Relaxed structures: Tl2Ba2CuO6

A uniaxial stress strained Tl2Ba2CuO6 along [110]. Positive strain is tensile. Indices refer to the conventional cell of the ordered crystal (I4/mmm). The atoms and the rest of the lattice relaxed, so that the only stress is the imposed one.

Tl2Ba2CuO6 (I4/mmm), unstable to distortion according to a learned potential, relaxed in PBE:
{"group": "I4/mmm", "cell": {"a": 3.905, "c": 23.815}, "sites": [["Ba", "4e", 0, 0, 0.0806], ["Cu", "2b", 0, 0, 0.5], ["O", "4c", 0, 0.5, 0], ["O", "4e", 0, 0, 0.2113], ["O", "4e", 0, 0, 0.3828], ["Tl", "4e", 0, 0, 0.298]]}

Tl2Ba2CuO6 (I4/mmm), +1.5% uniaxial strain along [110], relaxed in PBE:
{"group": "Fmmm", "cell": {"a": 5.504, "b": 5.605, "c": 23.703}, "sites": [["Ba", "8i", 0, 0, 0.0805], ["Cu", "4b", 0, 0, 0.5], ["O", "8e", 0.25, 0.25, 0], ["O", "8i", 0, 0, 0.211], ["O", "8i", 0, 0, 0.3831], ["Tl", "8i", 0, 0, 0.298]]}

Tl2Ba2CuO6 (I4/mmm), +3% uniaxial strain along [110], relaxed in PBE:
{"group": "Fmmm", "cell": {"a": 5.485, "b": 5.688, "c": 23.606}, "sites": [["Ba", "8i", 0, 0, 0.0805], ["Cu", "4b", 0, 0, 0.5], ["O", "8e", 0.25, 0.25, 0], ["O", "8i", 0, 0, 0.2108], ["O", "8i", 0, 0, 0.3833], ["Tl", "8i", 0, 0, 0.298]]}

Tl2Ba2CuO6 (I4/mmm), +4.5% uniaxial strain along [110], relaxed in PBE:
{"group": "Fmmm", "cell": {"a": 5.467, "b": 5.771, "c": 23.519}, "sites": [["Ba", "8i", 0, 0, 0.0805], ["Cu", "4b", 0, 0, 0.5], ["O", "8e", 0.25, 0.25, 0], ["O", "8i", 0, 0, 0.2106], ["O", "8i", 0, 0, 0.3835], ["Tl", "8i", 0, 0, 0.298]]}

Tl2Ba2CuO6 (I4/mmm), +4.5% uniaxial strain along [110], other dimensions held, relaxed in PBE:
{"group": "Fmmm", "cell": {"a": 5.523, "b": 5.771, "c": 23.815}, "sites": [["Ba", "8i", 0, 0, 0.08], ["Cu", "4b", 0, 0, 0.5], ["O", "8e", 0.25, 0.25, 0], ["O", "8i", 0, 0, 0.2115], ["O", "8i", 0, 0, 0.3824], ["Tl", "8i", 0, 0, 0.2977]]}
